Relaxed structures: Ba2Sc2O5

Hydrostatic pressure was applied to Ba2Sc2O5. The atoms and the lattice relaxed at each pressure.

Ba2Sc2O5 (P4/mmm), relaxed in HSE06 (VASP):
{"group": "P4/mmm", "cell": {"a": 4.139, "c": 8.232}, "sites": [["Ba", "1a", 0, 0, 0], ["Ba", "1b", 0, 0, 0.5], ["O", "1c", 0.5, 0.5, 0], ["O", "4i", 0, 0.5, 0.2798], ["Sc", "2h", 0.5, 0.5, 0.239]]}

Ba2Sc2O5 (P4/mmm), relaxed in PBEsol (GPAW):
{"group": "P4/mmm", "cell": {"a": 4.125, "c": 8.173}, "sites": [["Ba", "1a", 0, 0, 0], ["Ba", "1b", 0, 0, 0.5], ["O", "1c", 0.5, 0.5, 0], ["O", "4i", 0, 0.5, 0.2795], ["Sc", "2h", 0.5, 0.5, 0.2395]]}

Ba2Sc2O5 (P4/mmm), at 3 GPa, relaxed in HSE06 (VASP):
{"group": "P4/mmm", "cell": {"a": 4.113, "c": 8.132}, "sites": [["Ba", "1a", 0, 0, 0], ["Ba", "1b", 0, 0, 0.5], ["O", "1c", 0.5, 0.5, 0], ["O", "4i", 0, 0.5, 0.2806], ["Sc", "2h", 0.5, 0.5, 0.2405]]}

Ba2Sc2O5 (P4/mmm), at 3 GPa, relaxed in PBEsol (GPAW):
{"group": "P4/mmm", "cell": {"a": 4.099, "c": 8.073}, "sites": [["Ba", "1a", 0, 0, 0], ["Ba", "1b", 0, 0, 0.5], ["O", "1c", 0.5, 0.5, 0], ["O", "4i", 0, 0.5, 0.2802], ["Sc", "2h", 0.5, 0.5, 0.2409]]}

Ba2Sc2O5 (P4/mmm), at 3 GPa, relaxed in r2SCAN (VASP):
{"group": "P4/mmm", "cell": {"a": 4.126, "c": 8.128}, "sites": [["Ba", "1a", 0, 0, 0], ["Ba", "1b", 0, 0, 0.5], ["O", "1c", 0.5, 0.5, 0], ["O", "4i", 0, 0.5, 0.2803], ["Sc", "2h", 0.5, 0.5, 0.241]]}

Ba2Sc2O5 (P4/mmm), at 6 GPa, relaxed in HSE06 (VASP):
{"group": "P4/mmm", "cell": {"a": 4.089, "c": 8.04}, "sites": [["Ba", "1a", 0, 0, 0], ["Ba", "1b", 0, 0, 0.5], ["O", "1c", 0.5, 0.5, 0], ["O", "4i", 0, 0.5, 0.2812], ["Sc", "2h", 0.5, 0.5, 0.2419]]}

Ba2Sc2O5 (P4/mmm), at 6 GPa, relaxed in PBEsol (GPAW):
{"group": "P4/mmm", "cell": {"a": 4.076, "c": 7.98}, "sites": [["Ba", "1a", 0, 0, 0], ["Ba", "1b", 0, 0, 0.5], ["O", "1c", 0.5, 0.5, 0], ["O", "4i", 0, 0.5, 0.2807], ["Sc", "2h", 0.5, 0.5, 0.2423]]}

Ba2Sc2O5 (P4/mmm), at 6 GPa, relaxed in r2SCAN (VASP):
{"group": "P4/mmm", "cell": {"a": 4.103, "c": 8.035}, "sites": [["Ba", "1a", 0, 0, 0], ["Ba", "1b", 0, 0, 0.5], ["O", "1c", 0.5, 0.5, 0], ["O", "4i", 0, 0.5, 0.2809], ["Sc", "2h", 0.5, 0.5, 0.2424]]}

Ba2Sc2O5 (P4/mmm), at 9 GPa, relaxed in HSE06 (VASP):
{"group": "P4/mmm", "cell": {"a": 4.069, "c": 7.954}, "sites": [["Ba", "1a", 0, 0, 0], ["Ba", "1b", 0, 0, 0.5], ["O", "1c", 0.5, 0.5, 0], ["O", "4i", 0, 0.5, 0.2817], ["Sc", "2h", 0.5, 0.5, 0.2432]]}

Ba2Sc2O5 (P4/mmm), at 9 GPa, relaxed in PBEsol (GPAW):
{"group": "P4/mmm", "cell": {"a": 4.056, "c": 7.895}, "sites": [["Ba", "1a", 0, 0, 0], ["Ba", "1b", 0, 0, 0.5], ["O", "1c", 0.5, 0.5, 0], ["O", "4i", 0, 0.5, 0.2811], ["Sc", "2h", 0.5, 0.5, 0.2436]]}

Ba2Sc2O5 (P4/mmm), at 9 GPa, relaxed in r2SCAN (VASP):
{"group": "P4/mmm", "cell": {"a": 4.082, "c": 7.949}, "sites": [["Ba", "1a", 0, 0, 0], ["Ba", "1b", 0, 0, 0.5], ["O", "1c", 0.5, 0.5, 0], ["O", "4i", 0, 0.5, 0.2813], ["Sc", "2h", 0.5, 0.5, 0.2437]]}
